Relaxed structures: TaNbS3Se

Biaxial strain was applied to TaNbS3Se in the (0001) plane. Positive strain is tensile. The atoms and the rest of the lattice relaxed, so that the only stress is the imposed one.

TaNbS3Se (P3m1), -0.8% biaxial strain in the (0001) plane, relaxed in PBE+D3(BJ) (GPAW):
{"group": "P3m1", "cell": {"a": 3.305, "c": 12.135}, "sites": [["Nb", "1b", "1/3", "2/3", 0.2536], ["S", "1b", "1/3", "2/3", 0.6139], ["S", "1c", "2/3", "1/3", 0.1249], ["S", "1c", "2/3", "1/3", 0.3821], ["Se", "1b", "1/3", "2/3", 0.885], ["Ta", "1c", "2/3", "1/3", 0.7406]]}

TaNbS3Se (P3m1), +0.8% biaxial strain in the (0001) plane, relaxed in PBE+D3(BJ) (GPAW):
{"group": "P3m1", "cell": {"a": 3.358, "c": 12.069}, "sites": [["Nb", "1b", "1/3", "2/3", 0.2539], ["S", "1b", "1/3", "2/3", 0.6146], ["S", "1c", "2/3", "1/3", 0.1258], ["S", "1c", "2/3", "1/3", 0.3815], ["Se", "1b", "1/3", "2/3", 0.884], ["Ta", "1c", "2/3", "1/3", 0.7402]]}

TaNbS3Se (P3m1), +1.6% biaxial strain in the (0001) plane, relaxed in PBE+D3(BJ) (GPAW):
{"group": "P3m1", "cell": {"a": 3.385, "c": 12.019}, "sites": [["Nb", "1b", "1/3", "2/3", 0.2541], ["S", "1b", "1/3", "2/3", 0.6147], ["S", "1c", "2/3", "1/3", 0.126], ["S", "1c", "2/3", "1/3", 0.3814], ["Se", "1b", "1/3", "2/3", 0.8837], ["Ta", "1c", "2/3", "1/3", 0.7401]]}

TaNbS3Se (P3m1), +1.6% biaxial strain in the (0001) plane, other dimensions held, relaxed in PBE+D3(BJ) (GPAW):
{"group": "P3m1", "cell": {"a": 3.385, "c": 12.105}, "sites": [["Nb", "1b", "1/3", "2/3", 0.254], ["S", "1b", "1/3", "2/3", 0.6156], ["S", "1c", "2/3", "1/3", 0.1267], ["S", "1c", "2/3", "1/3", 0.3805], ["Se", "1b", "1/3", "2/3", 0.883], ["Ta", "1c", "2/3", "1/3", 0.7402]]}
